Relaxed structures: ZrSeTe

Hydrostatic pressure was applied to ZrSeTe. The atoms and the lattice relaxed at each pressure.

ZrSeTe (P21/m), relaxed in rev-vdW-DF2 (Quantum ESPRESSO):
{"group": "P2_1/m", "cell": {"a": 6.551, "b": 3.856, "c": 6.679, "beta": 91.68}, "sites": [["Se", "2e", 0.2414, 0.75, 0.0913], ["Te", "2e", 0.277, 0.25, 0.591], ["Zr", "2e", 0.0048, 0.25, 0.2402]]}

ZrSeTe (P21/m), at 2 GPa, relaxed in r2SCAN+D3(BJ) (VASP):
{"group": "P2_1/m", "cell": {"a": 6.323, "b": 3.84, "c": 6.652, "beta": 91.13}, "sites": [["Se", "2e", 0.2488, 0.75, 0.0875], ["Te", "2e", 0.2809, 0.25, 0.5898], ["Zr", "2e", 0.0066, 0.25, 0.2399]]}

ZrSeTe (P21/m), at 2 GPa, relaxed in rev-vdW-DF2 (Quantum ESPRESSO):
{"group": "P2_1/m", "cell": {"a": 6.316, "b": 3.798, "c": 6.59, "beta": 91.12}, "sites": [["Se", "2e", 0.2553, 0.75, 0.0879], ["Te", "2e", 0.2863, 0.25, 0.5894], ["Zr", "2e", 0.0059, 0.25, 0.2393]]}

ZrSeTe (P21/m), at 4 GPa, relaxed in r2SCAN+D3(BJ) (VASP):
{"group": "P2_1/m", "cell": {"a": 6.182, "b": 3.794, "c": 6.578, "beta": 90.86}, "sites": [["Se", "2e", 0.2577, 0.75, 0.0858], ["Te", "2e", 0.2867, 0.25, 0.5891], ["Zr", "2e", 0.0072, 0.25, 0.2394]]}

ZrSeTe (P21/m), at 4 GPa, relaxed in rev-vdW-DF2 (Quantum ESPRESSO):
{"group": "P2_1/m", "cell": {"a": 6.206, "b": 3.748, "c": 6.513, "beta": 90.98}, "sites": [["Se", "2e", 0.2634, 0.75, 0.0863], ["Te", "2e", 0.2913, 0.25, 0.5897], ["Zr", "2e", 0.0069, 0.25, 0.239]]}

ZrSeTe (P21/m), at 8 GPa, relaxed in r2SCAN+D3(BJ) (VASP):
{"group": "P2_1/m", "cell": {"a": 6.035, "b": 3.708, "c": 6.447, "beta": 90.69}, "sites": [["Se", "2e", 0.2692, 0.75, 0.084], ["Te", "2e", 0.2943, 0.25, 0.5892], ["Zr", "2e", 0.0081, 0.25, 0.239]]}

ZrSeTe (P21/m), at 8 GPa, relaxed in rev-vdW-DF2 (Quantum ESPRESSO):
{"group": "P2_1/m", "cell": {"a": 6.08, "b": 3.663, "c": 6.372, "beta": 90.81}, "sites": [["Se", "2e", 0.2743, 0.75, 0.0843], ["Te", "2e", 0.298, 0.25, 0.5902], ["Zr", "2e", 0.0083, 0.25, 0.2388]]}
